Relaxed structures: La3RhSe2

The outermost plane of Se on both faces of a (001) film of La3RhSe2 was replaced by S or Te. The film has 6 atoms in its cell. They relaxed, at the in-plane lattice that an earlier step gave it.

A (001) film of La3RhSe2, about 9 Å thick (on the ordered crystal's own axes), relaxed in PBEsol (our DFT code):
6
Lattice="4.263 0 0 0 4.263 0 0 0 19.075" pbc="T T F"
Se 2.131 2.131 6.46
La 0 0 6.888
Rh 0 0 9.537
La 2.131 2.131 9.537
La 0 0 12.187
Se 2.131 2.131 12.615

A (001) film of La3RhSe2, about 9 Å thick (on the ordered crystal's own axes), relaxed in BEEF-vdW (VASP):
6
Lattice="4.263 0 0 0 4.263 0 0 0 19.075" pbc="T T F"
Se 2.131 2.131 6.307
La 0 0 6.782
Rh 0 0 9.537
La 2.131 2.131 9.537
La 0 0 12.293
Se 2.131 2.131 12.768

A (001) film of La3RhSe2, about 9 Å thick (on the ordered crystal's own axes), relaxed in r2SCAN (VASP):
6
Lattice="4.263 0 0 0 4.263 0 0 0 19.075" pbc="T T F"
Se 2.131 2.131 6.385
La 0 0 6.859
Rh 0 0 9.537
La 2.131 2.131 9.537
La 0 0 12.216
Se 2.131 2.131 12.69

A (001) film of La3RhSe2, about 9 Å thick (on the ordered crystal's own axes), relaxed in BLYP (SIESTA):
6
Lattice="4.263 0 0 0 4.263 0 0 0 19.075" pbc="T T F"
Se 2.131 2.131 6.139
La 0 0 6.662
Rh 0 0 9.537
La 2.131 2.131 9.537
La 0 0 12.413
Se 2.131 2.131 12.936

A (001) film of La3RhSe2, about 9 Å thick (on the ordered crystal's own axes), with S for the outermost Se, relaxed in PBEsol (our DFT code):
6
Lattice="4.263 0 0 0 4.263 0 0 0 19.159" pbc="T T F"
S 2.131 2.131 6.659
La 0 0 6.951
Rh 0 0 9.58
La 2.131 2.131 9.58
La 0 0 12.208
S 2.131 2.131 12.5

A (001) film of La3RhSe2, about 9 Å thick (on the ordered crystal's own axes), with S for the outermost Se, relaxed in BEEF-vdW (VASP):
6
Lattice="4.263 0 0 0 4.263 0 0 0 19.159" pbc="T T F"
S 2.131 2.131 6.545
La 0 0 6.832
Rh 0 0 9.58
La 2.131 2.131 9.58
La 0 0 12.327
S 2.131 2.131 12.614

A (001) film of La3RhSe2, about 9 Å thick (on the ordered crystal's own axes), with S for the outermost Se, relaxed in r2SCAN (VASP):
6
Lattice="4.263 0 0 0 4.263 0 0 0 19.159" pbc="T T F"
S 2.131 2.131 6.6
La 0 0 6.924
Rh 0 0 9.58
La 2.131 2.131 9.58
La 0 0 12.235
S 2.131 2.131 12.56

A (001) film of La3RhSe2, about 9 Å thick (on the ordered crystal's own axes), with S for the outermost Se, relaxed in BLYP (SIESTA):
6
Lattice="4.263 0 0 0 4.263 0 0 0 19.159" pbc="T T F"
S 2.131 2.131 6.408
La 0 0 6.719
Rh 0 0 9.58
La 2.131 2.131 9.58
La 0 0 12.44
S 2.131 2.131 12.751

A (001) film of La3RhSe2, about 9 Å thick (on the ordered crystal's own axes), with Te for the outermost Se, relaxed in PBEsol (our DFT code):
6
Lattice="4.263 0 0 0 4.263 0 0 0 19.159" pbc="T T F"
Te 2.131 2.131 6.056
La 0 0 6.925
Rh 0 0 9.58
La 2.131 2.131 9.58
La 0 0 12.234
Te 2.131 2.131 13.103

A (001) film of La3RhSe2, about 9 Å thick (on the ordered crystal's own axes), with Te for the outermost Se, relaxed in BEEF-vdW (VASP):
6
Lattice="4.263 0 0 0 4.263 0 0 0 19.159" pbc="T T F"
Te 2.131 2.131 5.818
La 0 0 6.816
Rh 0 0 9.58
La 2.131 2.131 9.58
La 0 0 12.343
Te 2.131 2.131 13.341

A (001) film of La3RhSe2, about 9 Å thick (on the ordered crystal's own axes), with Te for the outermost Se, relaxed in r2SCAN (VASP):
6
Lattice="4.263 0 0 0 4.263 0 0 0 19.159" pbc="T T F"
Te 2.131 2.131 5.933
La 0 0 6.88
Rh 0 0 9.58
La 2.131 2.131 9.58
La 0 0 12.279
Te 2.131 2.131 13.226

A (001) film of La3RhSe2, about 9 Å thick (on the ordered crystal's own axes), with Te for the outermost Se, relaxed in BLYP (SIESTA):
6
Lattice="4.263 0 0 0 4.263 0 0 0 19.159" pbc="T T F"
Te 2.131 2.131 5.627
La 0 0 6.722
Rh 0 0 9.58
La 2.131 2.131 9.58
La 0 0 12.437
Te 2.131 2.131 13.532
